Relaxed structures: SrPb2Br5Cl

In SrPb2Br5Cl, every Pb atom was replaced by Ge, Cd, Sn or Ba. Each began in the structure of SrPb2Br5Cl, and the atoms and the lattice relaxed within its symmetry.

SrPb2Br5Cl (Cm), relaxed in r2SCAN+rVV10:
{"group": "Cm", "cell": {"a": 17.391, "b": 4.582, "c": 7.583, "beta": 95.51}, "sites": [["Br", "2a", 0.0155, 0.5, 0.7865], ["Br", "2a", 0.1463, 0, 0.4375], ["Br", "2a", 0.3328, 0.5, 0.5148], ["Br", "2a", 0.3396, 0.5, 0.9948], ["Br", "2a", 0.48, 0, 0.2971], ["Cl", "2a", 0.1755, 0, 0.9538], ["Pb", "2a", 0.1812, 0.5, 0.7024], ["Pb", "2a", 0.3104, 0, 0.2564], ["Sr", "2a", 0.0186, 0, 0.0567]]}

SrGe2Br5Cl (Cm), unstable to distortion according to a learned potential, relaxed in r2SCAN:
{"group": "Cm", "cell": {"a": 17.49, "b": 4.183, "c": 8.255, "beta": 100.25}, "sites": [["Br", "2a", 0.0057, 0.5, 0.2625], ["Br", "2a", 0.1678, 0, 0.5749], ["Br", "2a", 0.3258, 0.5, 0.8863], ["Br", "2a", 0.3319, 0.5, 0.4197], ["Br", "2a", 0.4951, 0, 0.7336], ["Cl", "2a", 0.1693, 0, 0.1261], ["Ge", "2a", 0.17, 0.5, 0.3414], ["Ge", "2a", 0.3305, 0, 0.6562], ["Sr", "2a", 0.0039, 0, 0.9992]]}

SrGe2Br5Cl (Cm), unstable to distortion according to a learned potential, relaxed in PBEsol:
{"group": "Cm", "cell": {"a": 17.381, "b": 4.122, "c": 8.263, "beta": 101.12}, "sites": [["Br", "2a", 0.005, 0.5, 0.2658], ["Br", "2a", 0.1676, 0, 0.5781], ["Br", "2a", 0.1735, 0, 0.1161], ["Br", "2a", 0.3325, 0.5, 0.4267], ["Br", "2a", 0.4942, 0, 0.7383], ["Cl", "2a", 0.3314, 0.5, 0.8711], ["Ge", "2a", 0.1689, 0.5, 0.345], ["Ge", "2a", 0.3306, 0, 0.658], ["Sr", "2a", 0.4963, 0.5, 0.0009]]}

SrCd2Br5Cl (Cm), relaxed in PBEsol (doubtful: two programs disagree under PBEsol):
{"group": "Cm", "cell": {"a": 17.108, "b": 4.119, "c": 8.314, "beta": 101.67}, "sites": [["Br", "2a", 0.0055, 0.5, 0.2719], ["Br", "2a", 0.1694, 0, 0.5693], ["Br", "2a", 0.1747, 0, 0.1158], ["Br", "2a", 0.3342, 0.5, 0.4295], ["Br", "2a", 0.4943, 0, 0.7457], ["Cd", "2a", 0.1707, 0.5, 0.3398], ["Cd", "2a", 0.3313, 0, 0.6566], ["Cl", "2a", 0.3266, 0.5, 0.8641], ["Sr", "2a", 0.4934, 0.5, 0.0072]]}

SrSn2Br5Cl (Cm), relaxed in PBEsol:
{"group": "Cm", "cell": {"a": 17.557, "b": 4.458, "c": 7.496, "beta": 92.91}, "sites": [["Br", "2a", 0.0201, 0.5, 0.795], ["Br", "2a", 0.1405, 0, 0.4416], ["Br", "2a", 0.3243, 0.5, 0.5016], ["Br", "2a", 0.3494, 0.5, 0.9918], ["Br", "2a", 0.4732, 0, 0.3102], ["Cl", "2a", 0.1782, 0, 0.9502], ["Sn", "2a", 0.1767, 0.5, 0.6965], ["Sn", "2a", 0.3135, 0, 0.2419], ["Sr", "2a", 0.0241, 0, 0.0712]]}

SrBa2Br5Cl (Cm), relaxed in PBEsol (doubtful: two programs disagree under PBEsol):
{"group": "Cm", "cell": {"a": 17.436, "b": 5.26, "c": 7.452, "beta": 115.27}, "sites": [["Ba", "2a", 0.1695, 0.5, 0.6644], ["Ba", "2a", 0.3346, 0, 0.3443], ["Br", "2a", 0.0005, 0.5, 0.7586], ["Br", "2a", 0.1624, 0, 0.4047], ["Br", "2a", 0.1633, 0, 0.9172], ["Br", "2a", 0.3371, 0.5, 0.0871], ["Br", "2a", 0.4995, 0, 0.239], ["Cl", "2a", 0.3376, 0.5, 0.5952], ["Sr", "2a", 0.4956, 0.5, 0.9896]]}

SrBa2Br5Cl (Cm), relaxed in r2SCAN+rVV10:
{"group": "Cm", "cell": {"a": 17.575, "b": 5.303, "c": 7.513, "beta": 115.25}, "sites": [["Ba", "2a", 0.1693, 0.5, 0.6644], ["Ba", "2a", 0.3346, 0, 0.3441], ["Br", "2a", 0.0002, 0.5, 0.7586], ["Br", "2a", 0.1625, 0, 0.4048], ["Br", "2a", 0.163, 0, 0.9172], ["Br", "2a", 0.3372, 0.5, 0.0868], ["Br", "2a", 0.4997, 0, 0.2389], ["Cl", "2a", 0.3377, 0.5, 0.5954], ["Sr", "2a", 0.4957, 0.5, 0.9899]]}

SrSn2Br5Cl (Cm), held on the lattice of SrPb2Br5Cl, relaxed in r2SCAN:
{"group": "Cm", "cell": {"a": 17.652, "b": 4.586, "c": 7.779, "beta": 92.94}, "sites": [["Br", "2a", 0.0199, 0.5, 0.792], ["Br", "2a", 0.1397, 0, 0.4603], ["Br", "2a", 0.3256, 0.5, 0.4927], ["Br", "2a", 0.3486, 0.5, 0.9988], ["Br", "2a", 0.4761, 0, 0.2977], ["Cl", "2a", 0.1761, 0, 0.9515], ["Sn", "2a", 0.1747, 0.5, 0.6991], ["Sn", "2a", 0.3169, 0, 0.2467], ["Sr", "2a", 0.0224, 0, 0.0612]]}

SrSn2Br5Cl (Cm), held on the lattice of SrPb2Br5Cl, relaxed in PBEsol:
{"group": "Cm", "cell": {"a": 17.412, "b": 4.542, "c": 7.642, "beta": 93.09}, "sites": [["Br", "2a", 0.0204, 0.5, 0.7929], ["Br", "2a", 0.1429, 0, 0.4568], ["Br", "2a", 0.3251, 0.5, 0.4948], ["Br", "2a", 0.3458, 0.5, 0.9961], ["Br", "2a", 0.4753, 0, 0.2986], ["Cl", "2a", 0.1773, 0, 0.9535], ["Sn", "2a", 0.1787, 0.5, 0.7013], ["Sn", "2a", 0.3128, 0, 0.2446], ["Sr", "2a", 0.0216, 0, 0.0614]]}
